Relaxed structures: Rb3BAs2

Films of Rb3BAs2 with (110) faces were cut to different thicknesses. Each has the bulk's composition, and bare surfaces. The in-plane lattice was held at the bulk's, and all atoms relaxed.

Rb3BAs2 (C2/c), relaxed in HSE06:
{"group": "C2/c", "cell": {"a": 9.879, "b": 9.52, "c": 9.628, "beta": 110.6}, "sites": [["As", "8f", 0.1267, 0.2208, 0.6443], ["B", "4e", 0, 0.217, 0.75], ["Rb", "4e", 0, 0.1493, 0.25], ["Rb", "8f", 0.2043, 0.4467, 0.9813]]}

Rb3BAs2 (C2/c), relaxed in PBEsol:
{"group": "C2/c", "cell": {"a": 9.697, "b": 9.353, "c": 9.508, "beta": 110.96}, "sites": [["As", "8f", 0.1287, 0.2196, 0.6426], ["B", "4e", 0, 0.2155, 0.75], ["Rb", "4e", 0, 0.1486, 0.25], ["Rb", "8f", 0.2034, 0.4461, 0.9817]]}

The (110) surface of Rb3BAs2 (C2/c), 6.5 Å film, relaxed in HSE06:
12
Lattice="9.6321 0.0152 0 -1.7483 6.6325 0 0 0 17.563" pbc="T T F"
Rb 0.579 1.815 6.442
As 5.829 6.257 6.67
Rb 5.877 2.65 7.108
B 7.26 5.478 7.572
Rb 2.495 5.761 7.767
As -0.966 4.611 8.502
As 2.736 2.461 9.061
Rb 8.907 1.327 9.796
B 4.142 1.609 9.991
Rb 5.525 4.437 10.455
As 5.572 0.831 10.893
Rb 1.191 5.257 11.121

The (110) surface of Rb3BAs2 (C2/c), 6.5 Å film, relaxed in PBEsol:
12
Lattice="9.5068 0.0009 0 -1.7351 6.5095 0 0 0 17.563" pbc="T T F"
Rb 0.541 1.781 6.465
As 5.704 6.129 6.739
Rb 5.774 2.579 7.163
B 7.169 5.356 7.597
Rb 2.42 5.659 7.767
As -0.913 4.505 8.506
As 2.649 2.43 9.057
Rb 8.823 1.278 9.796
B 4.075 1.581 9.966
Rb 5.469 4.358 10.4
As 5.539 0.808 10.824
Rb 1.195 5.154 11.098

The (110) surface of Rb3BAs2 (C2/c), 6.5 Å film, relaxed in r2SCAN:
12
Lattice="9.6769 0.001 0 -1.7661 6.5777 0 0 0 17.563" pbc="T T F"
Rb 0.571 1.76 6.458
As 5.813 6.157 6.724
Rb 5.887 2.574 7.16
B 7.289 5.398 7.565
Rb 2.475 5.702 7.768
As -0.947 4.577 8.464
As 2.714 2.432 9.099
Rb 8.969 1.308 9.795
B 4.156 1.612 9.998
Rb 5.557 4.436 10.403
As 5.631 0.853 10.839
Rb 1.197 5.248 11.105

The (110) surface of Rb3BAs2 (C2/c), 13.0 Å film, relaxed in HSE06:
24
Lattice="9.6321 0.0152 0 -1.7483 6.6325 0 0 0 24.0691" pbc="T T F"
Rb 0.658 1.659 6.357
As 5.753 6.262 6.724
Rb 5.881 2.662 6.909
B 7.297 5.435 7.358
Rb 2.521 5.746 7.881
As -0.827 4.526 8.037
As 2.801 2.434 9.105
Rb 8.957 1.304 9.756
B 4.205 1.657 10.075
Rb 5.727 4.587 10.264
As 5.583 0.906 11.092
Rb 0.805 5.306 11.06
Rb 2.723 1.986 13.01
As 7.577 6.401 12.977
Rb 7.433 2.72 13.806
B -0.677 5.635 13.994
Rb 4.204 6.003 14.313
As 0.727 4.858 14.964
As 4.356 2.766 16.032
Rb 1.007 1.546 16.188
B 5.864 1.873 16.711
Rb 7.28 4.646 17.16
As 7.408 1.045 17.345
Rb 2.87 5.633 17.712

The (110) surface of Rb3BAs2 (C2/c), 13.0 Å film, relaxed in PBEsol:
24
Lattice="9.5068 0.0009 0 -1.7351 6.5095 0 0 0 24.0691" pbc="T T F"
Rb 0.631 1.648 6.442
As 5.637 6.163 6.834
Rb 5.765 2.614 7.044
B 7.191 5.336 7.455
Rb 2.461 5.658 7.95
As -0.805 4.439 8.134
As 2.711 2.408 9.159
Rb 8.849 1.272 9.802
B 4.136 1.632 10.107
Rb 5.651 4.503 10.31
As 5.534 0.88 11.103
Rb 0.809 5.201 11.089
Rb 2.663 1.948 12.98
As 7.444 6.269 12.966
Rb 7.328 2.647 13.759
B -0.664 5.517 13.962
Rb 4.13 5.878 14.267
As 0.761 4.741 14.91
As 4.277 2.71 15.935
Rb 1.011 1.491 16.119
B 5.788 1.814 16.614
Rb 7.214 4.536 17.025
As 7.342 0.987 17.235
Rb 2.842 5.501 17.628

The (110) surface of Rb3BAs2 (C2/c), 13.0 Å film, relaxed in r2SCAN:
24
Lattice="9.6769 0.001 0 -1.7661 6.5777 0 0 0 24.0691" pbc="T T F"
Rb 0.646 1.634 6.393
As 5.747 6.176 6.793
Rb 5.877 2.592 7.024
B 7.312 5.365 7.392
Rb 2.51 5.69 7.914
As -0.838 4.498 8.059
As 2.77 2.408 9.169
Rb 9.011 1.278 9.777
B 4.209 1.651 10.101
Rb 5.747 4.563 10.291
As 5.622 0.914 11.078
Rb 0.818 5.262 11.059
Rb 2.716 1.962 13.01
As 7.59 6.311 12.991
Rb 7.464 2.662 13.778
B -0.675 5.573 13.968
Rb 4.2 5.947 14.292
As 0.764 4.816 14.9
As 4.372 2.726 16.01
Rb 1.025 1.534 16.155
B 5.899 1.86 16.677
Rb 7.335 4.633 17.045
As 7.464 1.049 17.277
Rb 2.889 5.59 17.676

The (110) surface of Rb3BAs2 (C2/c), 19.5 Å film, relaxed in HSE06:
36
Lattice="9.6321 0.0152 0 -1.7483 6.6325 0 0 0 30.5752" pbc="T T F"
Rb 0.648 1.661 6.317
As 5.751 6.265 6.709
Rb 5.883 2.658 6.919
B 7.298 5.435 7.331
Rb 2.518 5.748 7.819
As -0.824 4.524 8.001
As 2.795 2.431 9.064
Rb 8.973 1.308 9.732
B 4.211 1.674 10.034
Rb 5.718 4.611 10.248
As 5.599 0.941 11.049
Rb 0.835 5.329 10.979
Rb 2.683 1.986 12.949
As 7.542 6.397 13.014
Rb 7.471 2.715 13.701
B -0.624 5.583 13.86
Rb 4.176 6.053 14.316
As 0.838 4.729 14.654
As 4.45 2.783 15.921
Rb 1.111 1.459 16.26
B 5.912 1.929 16.716
Rb 7.449 4.812 16.875
As 7.377 1.131 17.561
Rb 2.604 5.526 17.626
As -0.312 6.571 19.526
Rb 4.452 2.183 19.596
Rb -0.431 2.901 20.328
B 1.077 5.838 20.542
Rb 5.946 6.219 20.843
As 2.493 5.082 21.511
As 6.112 2.988 22.574
Rb 2.769 1.764 22.757
B 7.622 2.092 23.244
Rb -0.595 4.854 23.656
As 9.169 1.263 23.867
Rb 4.639 5.851 24.258

The (110) surface of Rb3BAs2 (C2/c), 19.5 Å film, relaxed in PBEsol:
36
Lattice="9.5068 0.0009 0 -1.7351 6.5095 0 0 0 30.5752" pbc="T T F"
Rb 0.612 1.666 6.441
As 5.62 6.183 6.839
Rb 5.747 2.632 7.056
B 7.174 5.353 7.459
Rb 2.446 5.674 7.934
As -0.823 4.453 8.136
As 2.706 2.414 9.154
Rb 8.845 1.286 9.812
B 4.134 1.652 10.111
Rb 5.629 4.528 10.328
As 5.534 0.914 11.116
Rb 0.822 5.226 11.056
Rb 2.631 1.954 12.977
As 7.406 6.289 13.038
Rb 7.354 2.668 13.718
B -0.63 5.493 13.887
Rb 4.113 5.939 14.338
As 0.838 4.64 14.684
As 4.37 2.722 15.891
Rb 1.095 1.423 16.237
B 5.837 1.869 16.688
Rb 7.361 4.695 16.857
As 7.308 1.075 17.537
Rb 2.577 5.409 17.598
Rb 4.386 2.136 19.519
As -0.326 6.449 19.459
Rb -0.421 2.834 20.247
B 1.073 5.71 20.464
Rb 5.869 6.077 20.763
As 2.502 4.948 21.421
As 6.031 2.909 22.44
Rb 2.762 1.688 22.642
B 7.541 2.01 23.116
Rb -0.539 4.731 23.519
As 9.094 1.181 23.736
Rb 4.596 5.696 24.134

The (110) surface of Rb3BAs2 (C2/c), 19.5 Å film, relaxed in r2SCAN:
36
Lattice="9.6769 0.001 0 -1.7661 6.5777 0 0 0 30.5752" pbc="T T F"
Rb 0.643 1.639 6.357
As 5.747 6.188 6.765
Rb 5.881 2.602 6.999
B 7.312 5.373 7.359
Rb 2.513 5.697 7.863
As -0.838 4.503 8.02
As 2.778 2.405 9.125
Rb 9.017 1.288 9.753
B 4.219 1.664 10.068
Rb 5.739 4.583 10.272
Rb 0.838 5.285 10.985
As 5.631 0.94 11.056
Rb 2.687 1.958 12.969
As 7.56 6.322 13.026
Rb 7.496 2.669 13.716
B -0.638 5.537 13.86
Rb 4.187 5.993 14.324
As 0.838 4.704 14.649
As 4.463 2.736 15.926
Rb 1.114 1.447 16.251
B 5.939 1.902 16.715
Rb 7.482 4.772 16.859
As 7.418 1.119 17.549
Rb 2.615 5.482 17.606
As -0.33 6.499 19.519
Rb 4.463 2.155 19.59
Rb -0.438 2.857 20.303
B 1.082 5.775 20.507
Rb 5.961 6.152 20.822
As 2.523 5.034 21.45
As 6.139 2.936 22.555
Rb 2.788 1.743 22.712
B 7.666 2.067 23.216
Rb -0.579 4.838 23.576
As 9.231 1.252 23.81
Rb 4.658 5.8 24.219
